AgCo2Al3 (P2/m)

This crystal was built from AgCu2Al3 (P2/m; itself made from Cu by substitution) by replacing Cu by Co.

How was it computed?
The geometry is from r2SCAN (VASP, 500 eV cutoff) under symmetry constraints. Values from PBEsol (VASP) and the machine-learned potential PET-OMat-S follow a separate relaxation.

Computing times, on virtual CPUs of a shared Intel Xeon server
Method | k-points | One run
r2SCAN (VASP) | 8×13×6 | 3 min on 4 CPUs
PBEsol (VASP) | 8×13×6 | 2.1 min on 1 CPU
LAK (VASP) | 8×13×6 | 6.9 min on 2 CPUs
PET-OMat-S | n/a | under 1 s on 1 CPU
One run is the wall time to compute the 6-atom cell from scratch, at fixed geometry with those k-points, plus any analysis of its bands, orbitals and charges, which differs between methods.

The properties listed below are for a state with no moment on Co. The density of states is a broadened average over interpolated bands, and can be 20% or more from the value at the Fermi level itself.

Where are the atoms?
The crystal is monoclinic, P2/m (No. 10), with a = 4.271 Å, b = 2.835 Å, c = 6.513 Å, β = 95.0°. Its sites are Al 2m (0.764, 0, 0.138), 1f (0, 1/2, 1/2); Co 2n (0.254, 1/2, 0.161); Ag 1g (1/2, 0, 1/2).

What does the calculation predict?
Method | Formation energy (eV/atom) | Volume per atom (Å³) | Bulk modulus (GPa) | Density of states at E_F (states/eV per atom)
r2SCAN | −0.182 | 13.09 | n/a | 0.51
PBEsol | −0.275 | 13.04 | n/a | 0.54
PET-OMat-S | −0.247 | 13.51 | 132 | n/a

It has no band gap in r2SCAN, and the states at the Fermi level are mainly Co d. The force field EAM has no result, as it relaxes the crystal to another structure.

What is known of its stability?
At 0 K, PET-OMat-S finds no imaginary vibration in a supercell of 24 atoms.